Orthorhombic Sr3V2TlO8 from first principles

The starting structure is that of Sr3Fe2TlO8 (Pmm2), with Fe replaced by V.

Method
VASP relaxed the atoms and the lattice in PBE+U, with PBE PAW potentials (O, V_pv, Sr_sv, Tl_d), a 520 eV cutoff, Gaussian smearing of 0.05 eV, U = 3.25 eV on V d and 4×4×2 k-points along the computed cell's own vectors. r2SCAN was run once at that geometry, with no U, from the same starting spins. The spins are collinear and spin–orbit coupling is left out, so no moment has an orbital part. An atom's moment is the part within a sphere round it, so the atoms' moments needn't add up to the cell's. In a test, such moments on V to Ni lay typically 0.2 to 0.4 μB from measured ordered moments. In a test, a search of spin orders like the one below ended with antiparallel spins for three in four known antiferromagnets, and with parallel ones for seven in eight ferromagnets.

Computing times, on virtual CPUs of a shared Intel Xeon server
Method | k-points | Work | Runs | Total CPU time
PBE+U (VASP) | 4×4×2 | 1 cell of 28 atoms, relaxed | 20 | 27 h
r2SCAN (VASP) | 4×4×2 | 1 cell of 28 atoms, fixed geometry | 1 | 8 h
A total includes any relaxation, mostly from another method's geometry, and further runs for band edges, spin states, other properties or references, whose cells and meshes can differ.

A machine-learned potential finds that the relaxed structure, once disturbed, distorts and gains about 13 meV per atom or more. In a metal, r2SCAN tends to overstate moments. The PBE+U formation energy is against the pure elements, each relaxed by the same method but with no U on V. It includes the fitted corrections of Wang et al. (2021) that the Materials Project uses: −0.687 eV for each O and −1.700 eV for each V. In a test on known compounds, such values lay typically 0.05 eV per atom from measured enthalpies, and over 0.18 in one case of ten. It doesn't show whether the crystal is stable against other compounds.

Structure
The crystal is orthorhombic, Aem2 (No. 39), with a = 12.926 Å, b = 7.737 Å, c = 7.833 Å. These and the sites are of the conventional cell, and the computed one has 28 atoms.

Element | Site | Position | Spin moment in PBE+U (μB) | Spin moment in r2SCAN (μB)
O | 8d | 0.3503, 0.0071, 0.2493 | 0.03 | 0.03
O | 4c | 0.3482, 1/4, 0.4975 | 0.02 | 0.02
O | 4c | 0.3479, 1/4, 0.0012 | 0.02 | 0.02
O | 4c | 0.5041, 1/4, 0.2495 | −0.01 | −0.01
O | 4c | 0.2031, 1/4, 0.7494 | −0.03 | −0.05
O | 4c | 0.1969, 1/4, 0.2504 | 0.00 | −0.01
O | 4a | 0, 0, 0.4674 | 0.01 | −0.06
V | 4c | 0.6520, 1/4, 0.2488 | 0.95 | 0.78
V | 4c | 0.3454, 1/4, 0.2488 | −0.70 | −0.49
Sr | 8d | 0.2014, 0.0002, 0.4980 | 0.00 | 0.00
Sr | 4b | 1/2, 0, 0.4990 | 0.00 | 0.00
Tl | 4c | 0.0012, 1/4, 0.2565 | 0.00 | −0.02

Results
Property | Method and value
Net spin moment of the 28-atom cell | PBE+U gives 0.68 μB, r2SCAN gives 0.48 μB
Formation energy | PBE+U gives −2.650 eV/atom
Volume | PBE+U gives 13.99 Å³ per atom

In PBE+U the state given has antiparallel spins that don't cancel, and no gap or one of under 0.1 eV. Its spins started with sizes of 3 μB on V. The cell was doubled to hold this order. The crystal was first relaxed from a start with parallel spins, and two other patterns of signs were then tried at that geometry. The lower lay 57 meV per atom of V below the first state, so it was relaxed in its turn and is the one given. The first had parallel spins, with a net moment of 3.25 μB for this cell. An order that wasn't tried may lie lower. The relaxation kept the symmetry of the atoms and their starting spins. Any distortions of under 0.02 Å were then averaged out. The crystal started in the space group Pmm2 and ended in Aem2. That change may belong to this one state at 0 K, and need not be seen in a sample.